Relaxed structures: Y3Ag3Si2Ge

Films of Y3Ag3Si2Ge with (10-10) faces were cut to different thicknesses. Each has the bulk's composition, and bare surfaces. Indices refer to the conventional cell of the ordered crystal (P-62m). The in-plane lattice was held at the bulk's, and all atoms relaxed.

The (10-10) surface of Y3Ag3Si2Ge (P-62m), 6.0 Å film, relaxed in r2SCAN (VASP):
9
Lattice="7.0718 0 0 0 4.2089 0 0 0 18.0538" pbc="T T F"
Y 5.17 0 6.583
Si 7.003 2.104 6.959
Ag 2.507 2.104 7.527
Y 0.614 0 9.027
Ge 3.594 0 9.027
Ag 5.328 2.104 9.027
Ag 2.507 2.104 10.527
Si 7.003 2.104 11.095
Y 5.17 0 11.471

The (10-10) surface of Y3Ag3Si2Ge (P-62m), 6.0 Å film, relaxed in PBEsol (VASP):
9
Lattice="6.9739 0 0 0 4.1763 0 0 0 18.0538" pbc="T T F"
Y 5.075 0 6.593
Si 6.914 2.088 6.982
Ag 2.491 2.088 7.549
Y 0.597 0 9.027
Ge 3.547 0 9.027
Ag 5.252 2.088 9.027
Ag 2.491 2.088 10.505
Si 6.914 2.088 11.072
Y 5.075 0 11.46

The (10-10) surface of Y3Ag3Si2Ge (P-62m), 12.1 Å film, relaxed in r2SCAN (VASP):
18
Lattice="7.0718 0 0 0 4.2089 0 0 0 24.0896" pbc="T T F"
Y 5.151 0 6.534
Si 6.971 2.104 6.91
Ag 2.466 2.104 7.56
Y 0.61 0 8.913
Ge 3.569 0 8.926
Ag 5.353 2.104 9.029
Ag 2.661 2.104 10.576
Si 0.022 2.104 11.021
Y 5.02 0 11.517
Y 1.484 0 12.572
Si 3.558 2.104 13.068
Ag 6.197 2.104 13.514
Ag 1.817 2.104 15.06
Ge 0.033 0 15.164
Y 4.146 0 15.176
Ag 6.002 2.104 16.529
Si 3.435 2.104 17.18
Y 1.615 0 17.555

The (10-10) surface of Y3Ag3Si2Ge (P-62m), 12.1 Å film, relaxed in PBEsol (VASP):
18
Lattice="6.9739 0 0 0 4.1763 0 0 0 24.0896" pbc="T T F"
Y 5.051 0 6.588
Si 6.881 2.088 6.968
Ag 2.451 2.088 7.62
Y 0.588 0 8.953
Ge 3.52 0 8.983
Ag 5.266 2.088 9.061
Ag 2.636 2.088 10.59
Si 0.026 2.088 11.028
Y 4.964 0 11.542
Y 1.477 0 12.547
Si 3.513 2.088 13.062
Ag 6.123 2.088 13.5
Ag 1.78 2.088 15.029
Ge 0.033 0 15.107
Y 4.075 0 15.136
Ag 5.938 2.088 16.469
Si 3.394 2.088 17.121
Y 1.564 0 17.502

The (10-10) surface of Y3Ag3Si2Ge (P-62m), 18.1 Å film, relaxed in r2SCAN (VASP):
27
Lattice="7.0718 0 0 0 4.2089 0 0 0 30.1254" pbc="T T F"
Y 5.15 0 6.482
Si 6.966 2.104 6.865
Ag 2.458 2.104 7.511
Y 0.606 0 8.873
Ge 3.571 0 8.87
Ag 5.351 2.104 8.987
Ag 2.656 2.104 10.526
Si 0.021 2.104 10.978
Y 5.021 0 11.479
Y 1.471 0 12.527
Si 3.543 2.104 13.022
Ag 6.171 2.104 13.485
Ge 0 0 15.063
Y 4.139 0 15.063
Ag 1.821 2.104 15.063
Ag 6.171 2.104 16.64
Si 3.543 2.104 17.103
Y 1.471 0 17.599
Y 5.021 0 18.646
Si 0.021 2.104 19.148
Ag 2.656 2.104 19.6
Ag 5.351 2.104 21.138
Y 0.606 0 21.252
Ge 3.571 0 21.255
Ag 2.458 2.104 22.614
Si 6.966 2.104 23.26
Y 5.15 0 23.644

The (10-10) surface of Y3Ag3Si2Ge (P-62m), 18.1 Å film, relaxed in PBEsol (VASP):
27
Lattice="6.9739 0 0 0 4.1763 0 0 0 30.1254" pbc="T T F"
Y 5.046 0 6.579
Si 6.872 2.088 6.964
Ag 2.441 2.088 7.615
Y 0.583 0 8.952
Ge 3.519 0 8.976
Ag 5.263 2.088 9.059
Ag 2.63 2.088 10.581
Si 0.025 2.088 11.026
Y 4.965 0 11.544
Y 1.464 0 12.544
Si 3.497 2.088 13.052
Ag 6.098 2.088 13.516
Ge 0.004 0 15.063
Y 4.068 0 15.063
Ag 1.784 2.088 15.063
Ag 6.098 2.088 16.609
Si 3.497 2.088 17.074
Y 1.464 0 17.582
Y 4.965 0 18.581
Si 0.025 2.088 19.099
Ag 2.63 2.088 19.544
Ge 3.519 0 21.149
Ag 5.263 2.088 21.066
Y 0.583 0 21.173
Ag 2.441 2.088 22.511
Si 6.872 2.088 23.161
Y 5.046 0 23.546
